Relaxed structures: InBi2Te4

Sheets with different numbers of (0001) layers were taken from layered InBi2Te4, stacked as in the bulk. Indices refer to the conventional cell of the ordered crystal (R-3m). Each sheet stands free in vacuum, and its atoms and in-plane lattice relaxed.

InBi2Te4 (R-3m), relaxed in rVV10:
{"group": "R-3m", "cell": {"a": 4.496, "c": 41.749}, "sites": [["Bi", "6c", 0, 0, 0.4269], ["In", "3a", 0, 0, 0], ["Te", "6c", 0, 0, 0.1354], ["Te", "6c", 0, 0, 0.2894]]}

InBi2Te4 (R-3m), relaxed in r2SCAN+D4:
{"group": "R-3m", "cell": {"a": 4.383, "c": 42.318}, "sites": [["Bi", "6c", 0, 0, 0.4246], ["In", "3a", 0, 0, 0], ["Te", "6c", 0, 0, 0.132], ["Te", "6c", 0, 0, 0.2912]]}

A sheet of InBi2Te4 (R-3m), 1 layer, relaxed in r2SCAN+D3(BJ):
7
Lattice="4.3481 0 0 -2.174 3.7655 0 0 0 24.3266" pbc="T T F"
Te 0 0 6.534
Bi 2.174 1.255 8.268
Te 0 2.51 10.362
In 0 0 12.163
Te 2.174 1.255 13.965
Bi 0 2.51 16.059
Te 0 0 17.793

A sheet of InBi2Te4 (R-3m), 1 layer, relaxed in rVV10:
7
Lattice="4.4415 0 0 -2.2208 3.8465 0 0 0 24.3266" pbc="T T F"
Te 0 0 6.438
Bi 2.221 1.282 8.187
Te 0 2.564 10.303
In 0 0 12.163
Te 2.221 1.282 14.024
Bi 0 2.564 16.14
Te 0 0 17.889

A sheet of InBi2Te4 (R-3m), 1 layer, relaxed in r2SCAN+D4:
7
Lattice="4.3602 0 0 -2.1801 3.776 0 0 0 24.3266" pbc="T T F"
Te 0 0 6.539
Bi 2.18 1.259 8.267
Te 0 2.517 10.361
In 0 0 12.163
Te 2.18 1.259 13.965
Bi 0 2.517 16.06
Te 0 0 17.787

A sheet of InBi2Te4 (R-3m), 2 layers, relaxed in r2SCAN+D3(BJ):
14
Lattice="4.3626 0 0 -2.1813 3.7781 0 0 0 38.2424" pbc="T T F"
Te 0 0 6.507
Bi 2.181 1.259 8.23
Te 0 2.519 10.317
In 0 0 12.112
Te 2.181 1.259 13.896
Bi 0 2.519 15.975
Te 0 0 17.715
Te 2.181 1.259 20.528
Bi 0 2.519 22.267
Te 0 0 24.346
In 2.181 1.259 26.13
Te 0 2.519 27.925
Bi 0 0 30.013
Te 2.181 1.259 31.736

A sheet of InBi2Te4 (R-3m), 2 layers, relaxed in rVV10:
14
Lattice="4.4703 0 0 -2.2351 3.8714 0 0 0 38.2424" pbc="T T F"
Te 0 0 6.447
Bi 2.235 1.29 8.176
Te 0 2.581 10.279
In 0 0 12.126
Te 2.235 1.29 13.971
Bi 0 2.581 16.053
Te 0 0 17.819
Te 2.235 1.29 20.423
Bi 0 2.581 22.19
Te 0 0 24.271
In 2.235 1.29 26.116
Te 0 2.581 27.963
Bi 0 0 30.066
Te 2.235 1.29 31.796

A sheet of InBi2Te4 (R-3m), 2 layers, relaxed in r2SCAN+D4:
14
Lattice="4.3741 0 0 -2.187 3.788 0 0 0 38.2424" pbc="T T F"
Te 0 0 6.472
Bi 2.187 1.263 8.189
Te 0 2.525 10.278
In 0 0 12.073
Te 2.187 1.263 13.86
Bi 0 2.525 15.942
Te 0 0 17.676
Te 2.187 1.263 20.567
Bi 0 2.525 22.3
Te 0 0 24.382
In 2.187 1.263 26.169
Te 0 2.525 27.964
Bi 0 0 30.053
Te 2.187 1.263 31.771
